Relaxed structures: Ir3Si2

In Ir3Si2, a fraction x of the Ir atoms was replaced by Rh. Every composition used one cell of 10 atoms with 6 of these sites, and the atoms and the lattice relaxed.

Ir3Si2 (C2/m), relaxed in r2SCAN (our DFT code):
{"group": "C2/m", "cell": {"a": 6.889, "b": 3.982, "c": 5.142, "beta": 90.02}, "sites": [["Ir", "2a", 0, 0, 0], ["Ir", "4i", 0.1668, 0.5, 0.3269], ["Si", "4i", 0.1667, 0.5, 0.7956]]}

Ir3Si2 (C2/m), relaxed in PBEsol (our DFT code):
{"group": "C2/m", "cell": {"a": 6.882, "b": 3.978, "c": 5.119, "beta": 90.01}, "sites": [["Ir", "2a", 0, 0, 0], ["Ir", "4i", 0.1668, 0.5, 0.327], ["Si", "4i", 0.1667, 0.5, 0.7975]]}

Ir3Si2 (C2/m), relaxed in vdW-DF3-opt2 (Quantum ESPRESSO):
{"group": "C2/m", "cell": {"a": 6.902, "b": 3.991, "c": 5.191, "beta": 90.01}, "sites": [["Ir", "2a", 0, 0, 0], ["Ir", "4i", 0.1668, 0.5, 0.3275], ["Si", "4i", 0.1667, 0.5, 0.7936]]}

Ir3Si2 (C2/m), relaxed in HSE06 (our DFT code):
{"group": "C2/m", "cell": {"a": 6.868, "b": 3.97, "c": 5.118, "beta": 90.04}, "sites": [["Ir", "2a", 0, 0, 0], ["Ir", "4i", 0.1668, 0.5, 0.3271], ["Si", "4i", 0.1667, 0.5, 0.7956]]}

Ir3Si2 (C2/m), relaxed in rev-vdW-DF2 (CP2K):
{"group": "C2/m", "cell": {"a": 6.891, "b": 3.984, "c": 5.22, "beta": 90.01}, "sites": [["Ir", "2a", 0, 0, 0], ["Ir", "4i", 0.1668, 0.5, 0.3277], ["Si", "4i", 0.1667, 0.5, 0.7912]]}

Ir5RhSi4 (C2/m), relaxed in PBEsol (our DFT code):
{"group": "C2/m", "cell": {"a": 12.287, "b": 3.981, "c": 6.886, "beta": 124.07}, "sites": [["Ir", "2d", 0, 0.5, 0.5], ["Ir", "4i", 0.1623, 0.5, 0.9958], ["Ir", "4i", 0.163, 0, 0.4958], ["Rh", "2a", 0, 0, 0], ["Si", "4i", 0.1, 0.5, 0.2667], ["Si", "4i", 0.1002, 0, 0.7669]]}

IrRh2Si2 (C2/m), relaxed in r2SCAN (our DFT code):
{"group": "C2/m", "cell": {"a": 6.848, "b": 3.959, "c": 5.132, "beta": 90.02}, "sites": [["Ir", "2a", 0, 0, 0], ["Rh", "4i", 0.1668, 0.5, 0.6699], ["Si", "4i", 0.1667, 0.5, 0.2032]]}

IrRh2Si2 (C2/m), relaxed in PBEsol (our DFT code):
{"group": "C2/m", "cell": {"a": 6.837, "b": 3.953, "c": 5.108, "beta": 90.02}, "sites": [["Ir", "2a", 0, 0, 0], ["Rh", "4i", 0.1668, 0.5, 0.6701], ["Si", "4i", 0.1667, 0.5, 0.2025]]}

IrRh2Si2 (C2/m), relaxed in vdW-DF3-opt2 (Quantum ESPRESSO):
{"group": "C2/m", "cell": {"a": 6.862, "b": 3.967, "c": 5.178, "beta": 90.02}, "sites": [["Ir", "2a", 0, 0, 0], ["Rh", "4i", 0.1667, 0.5, 0.6695], ["Si", "4i", 0.1667, 0.5, 0.2059]]}

IrRh2Si2 (C2/m), relaxed in HSE06 (our DFT code):
{"group": "C2/m", "cell": {"a": 6.82, "b": 3.944, "c": 5.109, "beta": 90.01}, "sites": [["Ir", "2a", 0, 0, 0], ["Rh", "4i", 0.1668, 0.5, 0.6699], ["Si", "4i", 0.1667, 0.5, 0.2044]]}

IrRh2Si2 (C2/m), relaxed in rev-vdW-DF2 (CP2K):
{"group": "C2/m", "cell": {"a": 6.859, "b": 3.966, "c": 5.228, "beta": 90.01}, "sites": [["Ir", "2a", 0, 0, 0], ["Rh", "4i", 0.1668, 0.5, 0.6691], ["Si", "4i", 0.1668, 0.5, 0.2077]]}

IrRh5Si4 (C2/m), relaxed in PBEsol (our DFT code):
{"group": "C2/m", "cell": {"a": 12.239, "b": 3.954, "c": 6.844, "beta": 123.98}, "sites": [["Ir", "2d", 0, 0.5, 0.5], ["Rh", "2a", 0, 0, 0], ["Rh", "4i", 0.1636, 0.5, 0.3299], ["Rh", "4i", 0.1646, 0, 0.8317], ["Si", "4i", 0.1, 0.5, 0.9332], ["Si", "4i", 0.1005, 0, 0.4339]]}

Rh3Si2 (C2/m), relaxed in r2SCAN (our DFT code):
{"group": "C2/m", "cell": {"a": 6.869, "b": 3.967, "c": 5.059, "beta": 90.02}, "sites": [["Rh", "2a", 0, 0, 0], ["Rh", "4i", 0.1666, 0.5, 0.6737], ["Si", "4i", 0.1668, 0.5, 0.199]]}

Rh3Si2 (C2/m), relaxed in PBEsol (our DFT code):
{"group": "C2/m", "cell": {"a": 6.852, "b": 3.957, "c": 5.039, "beta": 90.02}, "sites": [["Rh", "2a", 0, 0, 0], ["Rh", "4i", 0.1666, 0.5, 0.6734], ["Si", "4i", 0.1667, 0.5, 0.1981]]}

Rh3Si2 (C2/m), relaxed in HSE06 (our DFT code):
{"group": "C2/m", "cell": {"a": 6.839, "b": 3.95, "c": 5.036, "beta": 90.02}, "sites": [["Rh", "2a", 0, 0, 0], ["Rh", "4i", 0.1667, 0.5, 0.6739], ["Si", "4i", 0.1668, 0.5, 0.2004]]}

Rh3Si2 (C2/m), relaxed in rev-vdW-DF2 (CP2K):
{"group": "C2/m", "cell": {"a": 6.896, "b": 3.983, "c": 5.154, "beta": 90.02}, "sites": [["Rh", "2a", 0, 0, 0], ["Rh", "4i", 0.1666, 0.5, 0.6733], ["Si", "4i", 0.1668, 0.5, 0.2049]]}
